Relaxed structures: Ti2MoIrSi4

One point defect at a time was put into Ti2MoIrSi4: Si vacancy (next to 2 Ir, 1 Mo, 2 Si and 4 Ti); Ir-on-Mo antisite. The perfect cell has 32 atoms. Its lattice was held, and the atoms relaxed.

A neutral Si vacancy (next to 2 Ir, 1 Mo, 2 Si and 4 Ti) in Ti2MoIrSi4 (Pm), 32-atom cell, relaxed in PBE:
31
Lattice="-4.7523 0 -6.1305 4.9291 0 -6.2691 -4.8407 -7.7069 0.0693" pbc="T T T"
Ti -4.042 -5.705 -11.213
Ti -1.597 -3.816 -10.383
Si -3.956 -3.842 -9.39
Si -0.464 -1.809 -9.004
Si -5.304 -5.898 -8.935
Ir 1.91 -1.964 -8.21
Ir -2.876 -1.919 -8.204
Ir -2.931 -5.743 -8.14
Mo -5.442 -3.889 -7.264
Mo -0.601 -3.818 -7.333
Mo -0.641 0 -7.3
Si 1.755 0 -6.651
Si 1.786 -3.861 -6.594
Si -3.055 -3.846 -6.524
Si -3.093 0 -6.443
Si -1.63 -5.78 -5.962
Si 3.211 -1.927 -6.031
Si -1.64 -1.923 -5.918
Si -6.48 -5.784 -5.848
Ti 0.707 -1.911 -5.055
Ti -4.133 -5.796 -4.986
Ti -4.131 -2.002 -5.013
Ti 3.132 0 -4.302
Ti -1.686 -3.891 -4.183
Ti -1.776 0 -4.15
Si 0.782 0 -3.276
Si -4.044 -3.865 -3.19
Si -0.7 -1.935 -2.755
Si -5.54 -5.772 -2.685
Ir -2.964 -5.788 -2.004
Mo -0.701 0 -1.149

A neutral Ir-on-Mo antisite in Ti2MoIrSi4 (Pm), 32-atom cell, relaxed in PBE:
32
Lattice="-4.7523 0 -6.1305 4.9291 0 -6.2691 -4.8407 -7.7069 0.0693" pbc="T T T"
Ti -4.034 -5.774 -11.188
Ti -1.614 -4.003 -10.386
Si 0.9 0 -9.498
Si -3.979 -3.791 -9.426
Si -0.537 -1.951 -9.063
Si -5.378 -5.755 -8.994
Ir -2.778 -1.931 -8.327
Ir -3.02 -5.724 -8.166
Ir 1.821 -1.983 -8.235
Mo -0.552 0 -7.352
Mo -5.476 -3.883 -7.259
Mo -0.635 -3.823 -7.328
Si 1.758 -3.896 -6.577
Si -3.071 0 -6.625
Si 1.786 0 -6.577
Si -3.083 -3.811 -6.508
Si 3.212 -1.98 -6.007
Si -1.645 -1.88 -5.983
Si -6.486 -5.827 -5.914
Si -1.628 -5.727 -5.938
Ti -4.143 -5.84 -4.962
Ti -4.122 -1.933 -4.989
Ti 0.697 -1.867 -5.031
Ti 3.17 0 -4.315
Ti -1.703 -3.704 -4.186
Ti -1.672 0 -4.177
Si -4.068 -3.916 -3.226
Si 0.816 0 -3.172
Si -0.697 -1.862 -2.589
Si -5.538 -5.845 -2.519
Ir -2.867 -5.776 -2.127
Ir -0.693 0 -0.919
